Relaxed structures from a DFT study of Ge on Ti's site in PbTiO3 (P4mm)

They can include metastable forms and reference structures, such as a clean host or a free molecule. Learned potentials proposed many of the starting structures, and made any amorphous part.

A periodic cell (GeO36Pb12Ti11, charge +2), relaxed in DD-RSH-CAM:
60
Lattice="7.6846 -3.8423 4.4826 3.8423 7.6846 -4.4826 -3.8423 7.6846 4.4826" pbc="T T T"
Pb 3.846 7.671 -4.313
O 3.883 5.845 -2.765
Ti 5.85 5.865 -2.419
O 1.947 1.982 -0.709
O 6.143 6.146 -0.727
O 1.91 5.704 -0.605
O 1.907 9.592 -0.598
Pb 3.792 3.785 0.111
Pb 3.919 7.675 0.128
Pb 3.836 11.545 0.138
Pb 0.02 3.792 0.156
Pb 7.649 3.843 0.184
Pb 0.051 7.707 0.181
Pb 0.012 11.571 0.171
Pb 7.653 7.679 0.335
O 5.724 0.013 1.508
O 1.946 0.085 1.488
O 3.803 1.897 1.512
O 5.82 7.67 1.643
O 1.977 3.694 1.719
O 9.566 3.872 1.701
O -0.006 5.683 1.682
O 3.865 5.762 1.675
O 7.671 5.816 1.652
O 1.897 7.66 1.692
O 0.015 9.602 1.651
O 3.863 9.566 1.664
O 1.974 11.583 1.714
O 0.089 1.899 1.788
O 7.644 1.893 1.762
O 5.754 3.817 1.768
Ge 2.007 1.847 2.12
Ti 5.684 1.837 2.118
Ti 1.951 5.742 2.121
Ti 1.93 9.628 2.119
Ti 9.581 1.912 2.174
Ti 5.734 5.707 2.204
Ti 9.643 5.736 2.191
Ti 5.731 9.644 2.166
O 5.383 -1.548 3.775
O 5.402 1.55 3.804
O 2.279 1.562 3.84
O 1.959 5.719 3.812
O -1.939 5.767 3.843
O 1.929 9.627 3.821
O 5.742 5.763 3.904
O 5.748 9.616 3.868
Pb -0.002 7.735 4.409
Pb 3.796 3.811 4.626
Pb 3.851 7.713 4.595
O 0.001 5.797 5.958
O 5.688 -0.033 6.124
O 3.832 1.842 6.126
O 5.787 7.719 6.148
O 5.742 3.811 6.16
O 1.902 3.857 6.205
O 3.794 5.806 6.212
Ti 5.785 1.931 6.618
Ti 5.729 5.792 6.561
Ti 1.85 5.862 6.565

A periodic cell (GeO36Pb12Ti11), relaxed in DD-RSH-CAM:
60
Lattice="7.6846 -3.8423 4.4826 3.8423 7.6846 -4.4826 -3.8423 7.6846 4.4826" pbc="T T T"
Pb 3.865 7.709 -4.348
O 3.856 5.783 -2.812
Ti 5.773 5.769 -2.344
O 1.929 1.92 -0.693
O 1.96 9.607 -0.65
O 1.932 5.742 -0.648
O 5.771 5.791 -0.643
Pb 0.016 3.818 0.136
Pb 3.819 3.829 0.145
Pb 7.649 7.713 0.146
Pb 7.681 3.852 0.164
Pb 0.012 7.678 0.151
Pb 3.872 7.715 0.154
Pb 0.018 11.536 0.152
Pb 3.871 11.495 0.151
O 5.744 0.011 1.674
O 1.919 0.077 1.686
O 0.078 1.921 1.681
O 3.761 1.922 1.688
O 7.676 1.927 1.689
O 1.919 3.763 1.685
O 5.747 3.834 1.676
O 9.624 3.852 1.673
O 0.013 5.741 1.665
O 3.835 5.739 1.684
O 7.689 5.755 1.699
O 1.915 7.675 1.699
O 5.756 7.678 1.701
O 0.007 9.603 1.656
O 3.836 9.603 1.704
O 1.917 11.534 1.701
Ti 5.747 1.922 2.132
Ti 9.61 1.922 2.128
Ti 1.929 5.753 2.137
Ti 9.614 5.769 2.132
Ti 1.914 9.605 2.15
Ge 1.92 1.919 2.177
Ti 5.76 5.755 2.15
Ti 5.762 9.607 2.157
O 5.744 1.918 3.832
O 1.92 5.736 3.837
O -1.905 5.781 3.845
O 5.781 -1.915 3.852
O 1.913 1.918 3.91
O 5.762 5.758 3.855
O 1.899 9.605 3.859
O 5.761 9.605 3.861
Pb 3.802 3.803 4.62
Pb -0.026 7.7 4.627
Pb 3.832 7.689 4.635
O 5.773 3.827 6.141
O 3.828 5.771 6.146
O 5.771 7.694 6.135
O 5.783 -0.005 6.163
O 3.843 1.91 6.181
O 1.913 3.845 6.181
O -0.005 5.785 6.167
Ti 5.773 1.917 6.62
Ti 1.917 5.772 6.627
Ti 5.757 5.756 6.572

A periodic cell (GeO36Pb12Ti11, charge -2), relaxed in DD-RSH-CAM:
60
Lattice="7.6846 -3.8423 4.4826 3.8423 7.6846 -4.4826 -3.8423 7.6846 4.4826" pbc="T T T"
Pb 3.861 7.721 -4.269
O 3.811 5.702 -2.796
Ti 5.76 5.692 -2.305
O 1.93 1.931 -0.705
O 1.915 5.779 -0.657
O 5.759 5.726 -0.578
O 1.902 9.596 -0.58
Pb 7.685 3.839 0.13
Pb -0.012 7.672 0.14
Pb 3.864 11.528 0.139
Pb -0.023 11.553 0.108
Pb 0.032 3.802 0.245
Pb 3.875 7.695 0.155
Pb 7.679 7.712 0.154
Pb 3.804 3.807 0.25
O -0.246 1.907 1.632
O 7.7 1.891 1.633
O 1.921 7.715 1.646
O -0.01 9.607 1.644
O 1.913 11.501 1.633
O 1.914 -0.23 1.657
O 5.808 -0.019 1.71
O 4.068 1.917 1.678
O 9.54 3.811 1.682
O 5.821 3.858 1.731
O 1.926 4.091 1.669
O -0.014 5.83 1.721
O 3.872 5.827 1.735
O 7.659 5.775 1.652
O 5.793 7.675 1.689
O 3.832 9.607 1.669
Ti 9.604 1.915 2.126
Ti 1.908 9.613 2.098
Ti 5.767 9.61 2.061
Ti 5.836 1.913 2.198
Ti 1.919 5.844 2.202
Ti 5.763 5.761 2.155
Ti 9.532 5.767 2.176
Ge 1.934 1.911 2.355
O 5.744 -1.938 3.832
O -1.923 5.748 3.844
O 1.938 9.616 3.802
O 5.768 9.604 3.784
O 5.812 1.914 3.926
O 1.913 5.803 3.932
O 5.794 5.778 3.871
O 1.952 1.904 4.175
Pb 3.821 3.818 4.633
Pb 3.827 7.681 4.609
Pb -0.043 7.715 4.717
O 1.936 3.852 6.149
O 5.751 3.853 6.136
O 3.844 5.749 6.132
O 5.739 7.679 6.107
O 5.718 0.028 6.197
O 3.862 1.945 6.161
O 0.016 5.699 6.185
Ti 5.767 1.931 6.623
Ti 1.924 5.764 6.612
Ti 5.757 5.764 6.562
